Zn2In (Pmmn)

Zn2In was built from Mg2In (Pmmn) by replacing Mg by Zn.

The geometry is from PBEsol (our DFT code, 420 eV cutoff) under symmetry constraints.

Computing times, on virtual CPUs of a shared AMD EPYC server
Method | k-points | One run
PBEsol (our DFT code) | 11×8×5 | 35 s on 1 CPU
r2SCAN+rVV10 (VASP) | 11×8×5 | not given
HSE06 (our DFT code) | 9×7×4 | 71 s on 4 CPUs
One run is the wall time to compute the 6-atom cell from scratch, at fixed geometry with those k-points, plus any analysis of its bands, orbitals and charges, which differs between methods.

The cell's proportions changed by 38% as it relaxed. The plasma energy is the unscreened one, from the bands' slopes on the Fermi surface, which was sampled on a fine grid of its own, and not on the k-mesh. It is not the plasmon's energy, which is shifted by transitions between bands. Among metals that have been measured, Drude fits to optical data mostly come within 10% of such values for simple and noble metals. They are up to about 40% lower for transition metals and their compounds, and lower still for strongly correlated ones. The mean over directions is a root mean square. The product ρλ of resistivity and mean free path follows from the Fermi surface alone, which was sampled on a fine grid of its own, and not on the k-mesh. It assumes one mean free path λ for all electrons, and gives neither ρ nor λ by itself. The smaller it is, the less resistivity a thin film's or wire's surfaces add. As a guide to real films it is rough: among metals that have been measured, fits to resistivity against thickness match it for some, and are larger for most, at times tenfold. The mean over directions is a harmonic one.

The crystal is orthorhombic, Pmmn (No. 59, origin choice 1), with a = 2.871 Å, b = 4.055 Å, c = 9.564 Å. Its sites are Zn 2a (0, 0, 0.065), 2b (1/2, 0, 0.467); In 2a (0, 0, 0.758).

At 0 K, PBEsol finds an imaginary vibration in a supercell of 180 atoms, which may only come from too few k-points. In PBEsol it is unstable against its elements.

Property | PBEsol
Formation energy (eV/atom) | 0.134
Volume per atom (Å³) | 18.56
Drude plasma energy (mean over directions), in eV | 9.51
Resistivity times mean free path, ρλ (mean over directions), in 10⁻¹⁶ Ω m² | 7.54

It has no band gap in PBEsol, and the states at the Fermi level are mainly In p, Zn s and Zn p. It has none in HSE06 either. mBEEF in the program VASP has no result, as its relaxation didn't settle in 14 steps. The machine-learned potential MACE-MPA-0 has no result, as it relaxes the crystal to another structure.